Relaxed structures: In2Ga2As3P

Biaxial strain was applied to In2Ga2As3P in the (10-10) plane. Positive strain is tensile. Indices refer to the conventional cell of the ordered crystal (P3m1). The atoms and the rest of the lattice relaxed, so that the only stress is the imposed one.

In2Ga2As3P (P3m1), relaxed in SCAN (VASP):
{"group": "P3m1", "cell": {"a": 4.107, "c": 13.581}, "sites": [["As", "1b", "1/3", "2/3", 0.798], ["As", "1c", "2/3", "1/3", 0.0666], ["As", "1c", "2/3", "1/3", 0.5584], ["Ga", "1b", "1/3", "2/3", 0.4996], ["Ga", "1c", "2/3", "1/3", 0.7398], ["In", "1b", "1/3", "2/3", 0.9922], ["In", "1c", "2/3", "1/3", 0.2603], ["P", "1b", "1/3", "2/3", 0.3252]]}

In2Ga2As3P (P3m1), +1% biaxial strain in the (10-10) plane, relaxed in PBEsol (VASP):
{"group": "Cm", "cell": {"a": 7.06, "b": 4.145, "c": 13.696, "beta": 90.0}, "sites": [["As", "2a", 0.1684, 0.5, 0.4417], ["As", "2a", 0.1695, 0.5, 0.933], ["As", "2a", 0.3311, 0, 0.2018], ["Ga", "2a", 0.1661, 0.5, 0.2603], ["Ga", "2a", 0.3335, 0, 0.5007], ["In", "2a", 0.1667, 0.5, 0.7401], ["In", "2a", 0.3334, 0, 0.0081], ["P", "2a", 0.3312, 0, 0.6745]]}

In2Ga2As3P (P3m1), +1% biaxial strain in the (10-10) plane, relaxed in PBE (CP2K):
{"group": "Cm", "cell": {"a": 7.192, "b": 4.222, "c": 13.956, "beta": 90.01}, "sites": [["As", "2a", 0.1701, 0.5, 0.7987], ["As", "2a", 0.3303, 0, 0.5579], ["As", "2a", 0.331, 0, 0.0675], ["Ga", "2a", 0.1647, 0.5, 0.4983], ["Ga", "2a", 0.3354, 0, 0.739], ["In", "2a", 0.167, 0.5, 0.9928], ["In", "2a", 0.333, 0, 0.2605], ["P", "2a", 0.1684, 0.5, 0.3253]]}

In2Ga2As3P (P3m1), +2% biaxial strain in the (10-10) plane, relaxed in PBEsol (VASP):
{"group": "Cm", "cell": {"a": 7.016, "b": 4.186, "c": 13.832, "beta": 90.01}, "sites": [["As", "2a", 0.1709, 0.5, 0.2015], ["As", "2a", 0.3278, 0, 0.9328], ["As", "2a", 0.3298, 0, 0.4415], ["Ga", "2a", 0.1661, 0.5, 0.501], ["Ga", "2a", 0.3346, 0, 0.2606], ["In", "2a", 0.1662, 0.5, 0.0082], ["In", "2a", 0.3335, 0, 0.7402], ["P", "2a", 0.1711, 0.5, 0.6742]]}

In2Ga2As3P (P3m1), +2% biaxial strain in the (10-10) plane, relaxed in PBE (CP2K):
{"group": "Cm", "cell": {"a": 7.151, "b": 4.264, "c": 14.094, "beta": 90.0}, "sites": [["As", "2a", 0.1713, 0.5, 0.7989], ["As", "2a", 0.3286, 0, 0.0676], ["As", "2a", 0.3292, 0, 0.558], ["Ga", "2a", 0.1648, 0.5, 0.498], ["Ga", "2a", 0.3353, 0, 0.7388], ["In", "2a", 0.1667, 0.5, 0.9927], ["In", "2a", 0.3335, 0, 0.2604], ["P", "2a", 0.1707, 0.5, 0.3256]]}

In2Ga2As3P (P3m1), +3% biaxial strain in the (10-10) plane, relaxed in PBEsol (VASP):
{"group": "Cm", "cell": {"a": 6.974, "b": 4.227, "c": 13.967, "beta": 90.01}, "sites": [["As", "2a", 0.1718, 0.5, 0.5586], ["As", "2a", 0.1747, 0.5, 0.0674], ["As", "2a", 0.3272, 0, 0.7987], ["Ga", "2a", 0.1648, 0.5, 0.7391], ["Ga", "2a", 0.3341, 0, 0.4987], ["In", "2a", 0.1665, 0.5, 0.2597], ["In", "2a", 0.334, 0, 0.9917], ["P", "2a", 0.3269, 0, 0.326]]}

In2Ga2As3P (P3m1), +3% biaxial strain in the (10-10) plane, relaxed in PBE (CP2K):
{"group": "Cm", "cell": {"a": 7.113, "b": 4.305, "c": 14.233, "beta": 90.01}, "sites": [["As", "2a", 0.1729, 0.5, 0.201], ["As", "2a", 0.3262, 0, 0.9324], ["As", "2a", 0.3278, 0, 0.4418], ["Ga", "2a", 0.1647, 0.5, 0.502], ["Ga", "2a", 0.3359, 0, 0.2613], ["In", "2a", 0.1664, 0.5, 0.0074], ["In", "2a", 0.3336, 0, 0.7397], ["P", "2a", 0.1725, 0.5, 0.6742]]}

In2Ga2As3P (P3m1), +3% biaxial strain in the (10-10) plane, other dimensions held, relaxed in PBEsol (VASP):
{"group": "Cm", "cell": {"a": 7.109, "b": 4.227, "c": 13.967, "beta": 90.0}, "sites": [["As", "2a", 0.1706, 0.5, 0.7986], ["As", "2a", 0.3287, 0, 0.067], ["As", "2a", 0.3303, 0, 0.5583], ["Ga", "2a", 0.166, 0.5, 0.4988], ["Ga", "2a", 0.3349, 0, 0.7394], ["In", "2a", 0.1664, 0.5, 0.9925], ["In", "2a", 0.3331, 0, 0.26], ["P", "2a", 0.17, 0.5, 0.3255]]}

In2Ga2As3P (P3m1), +3% biaxial strain in the (10-10) plane, other dimensions held, relaxed in PBE (CP2K):
{"group": "Cm", "cell": {"a": 7.24, "b": 4.305, "c": 14.233, "beta": 90.0}, "sites": [["As", "2a", 0.1704, 0.5, 0.4421], ["As", "2a", 0.1709, 0.5, 0.9327], ["As", "2a", 0.3288, 0, 0.2011], ["Ga", "2a", 0.1642, 0.5, 0.2612], ["Ga", "2a", 0.3353, 0, 0.502], ["In", "2a", 0.1669, 0.5, 0.7394], ["In", "2a", 0.3333, 0, 0.0068], ["P", "2a", 0.3303, 0, 0.6746]]}
